Triclinic ScIn3Ga4N8 from first principles

This crystal was modelled from InGaN2 (Cm; itself made from GaN by substitution) by replacing 25% of the In by Sc in an ordered pattern.

Method
The geometry is from PBEsol (VASP, 520 eV cutoff). Single-point runs followed with SCAN (VASP). Values from the machine-learned potential PET-MAD-S 1.6 follow a separate relaxation.

Computing times, on virtual CPUs of a shared server
Method | k-points | Work | Runs | Total CPU time
PBEsol (VASP) | 5×5×4 | 5 cells of 16 atoms, relaxed | 43 | 6.8 h
SCAN (VASP) | 5×5×4 | 5 cells of 16 atoms, fixed geometry | 12 | 3.4 h
PET-MAD-S 1.6 | n/a | 5 cells of 16 atoms, relaxed, some with phonons and elastic constants | 242 | 1.5 min
This crystal was computed as one of a series. A total includes any relaxation, mostly from another method's geometry, and further runs for band edges, spin states, other properties or references, whose cells and meshes can differ.

Structure
The crystal is triclinic, P1 (No. 1), with a = 6.351 Å, b = 6.386 Å, c = 6.671 Å, α = 105.1°, β = 105.2°, γ = 116.2°. Its sites are N (0.284, 0.426, 0.682), (0.283, 0.424, 0.172), (0.869, 0.494, 0.341), (0.870, 0.492, 0.840), (0.761, 0.861, 0.155), (0.771, 0.866, 0.660), (0.329, 0.966, 0.823), (0.337, 0.958, 0.325); Ga (0.085, 0.595, 0.669), (0.085, 0.591, 0.170), (0.667, 0.659, 0.831), (0.667, 0.661, 0.333); Sc (0.161, 0.177, 0.834); In (0.163, 0.175, 0.335), (0.583, 0.078, 0.164), (0.585, 0.076, 0.667).

Stability
At 0 K, PET-MAD-S 1.6 finds no imaginary vibration at the zone centre. Its PBEsol energy of mixing from InGaN2 and ScGaN2 in the Cm structure is +5 meV/atom.

Properties
Band gap (eV): PBEsol gives 1.03, SCAN gives 1.34
Formation energy (eV/atom): PBEsol gives −0.486, PET-MAD-S 1.6 gives −0.561
Volume per atom (Å³): PBEsol gives 13.18, PET-MAD-S 1.6 gives 13.25
Bulk modulus (GPa): PET-MAD-S 1.6 gives 159

In PBEsol the gap is direct in this ordered cell; the valence edge is mainly N p.